Relaxed structures: Na2ScTiO4

In Na2ScTiO4, every O atom was replaced by S or Se. Each began in the structure of Na2ScTiO4, and the atoms and the lattice relaxed within its symmetry.

Na2ScTiO4 (P2/m), spin-polarized, relaxed in optPBE-vdW (VASP):
{"group": "P2/m", "cell": {"a": 5.407, "b": 3.106, "c": 5.746, "beta": 108.21}, "sites": [["Na", "1a", 0, 0, 0], ["Na", "1e", 0.5, 0.5, 0], ["O", "2m", 0.2426, 0, 0.7061], ["O", "2n", 0.2697, 0.5, 0.2938], ["Sc", "1f", 0, 0.5, 0.5], ["Ti", "1g", 0.5, 0, 0.5]]}

Na2ScTiS4 (P2/m), spin-polarized, relaxed in PBEsol (VASP):
{"group": "P2/m", "cell": {"a": 6.276, "b": 3.602, "c": 6.923, "beta": 107.43}, "sites": [["Na", "1a", 0, 0, 0], ["Na", "1e", 0.5, 0.5, 0], ["S", "2m", 0.2478, 0, 0.7166], ["S", "2n", 0.271, 0.5, 0.2874], ["Sc", "1f", 0, 0.5, 0.5], ["Ti", "1g", 0.5, 0, 0.5]]}

Na2ScTiS4 (P2/m), spin-polarized, relaxed in optPBE-vdW (VASP):
{"group": "P2/m", "cell": {"a": 6.402, "b": 3.682, "c": 6.955, "beta": 107.82}, "sites": [["Na", "1a", 0, 0, 0], ["Na", "1e", 0.5, 0.5, 0], ["S", "2m", 0.2461, 0, 0.7177], ["S", "2n", 0.2692, 0.5, 0.2861], ["Sc", "1f", 0, 0.5, 0.5], ["Ti", "1g", 0.5, 0, 0.5]]}

Na2ScTiSe4 (P2/m), spin-polarized, relaxed in PBEsol (VASP):
{"group": "P2/m", "cell": {"a": 6.576, "b": 3.779, "c": 7.266, "beta": 107.47}, "sites": [["Na", "1a", 0, 0, 0], ["Na", "1e", 0.5, 0.5, 0], ["Sc", "1f", 0, 0.5, 0.5], ["Se", "2m", 0.247, 0, 0.7183], ["Se", "2n", 0.2697, 0.5, 0.2858], ["Ti", "1g", 0.5, 0, 0.5]]}

Na2ScTiSe4 (P2/m), spin-polarized, relaxed in optPBE-vdW (VASP):
{"group": "P2/m", "cell": {"a": 6.715, "b": 3.863, "c": 7.306, "beta": 107.8}, "sites": [["Na", "1a", 0, 0, 0], ["Na", "1e", 0.5, 0.5, 0], ["Sc", "1f", 0, 0.5, 0.5], ["Se", "2m", 0.246, 0, 0.7197], ["Se", "2n", 0.268, 0.5, 0.2841], ["Ti", "1g", 0.5, 0, 0.5]]}
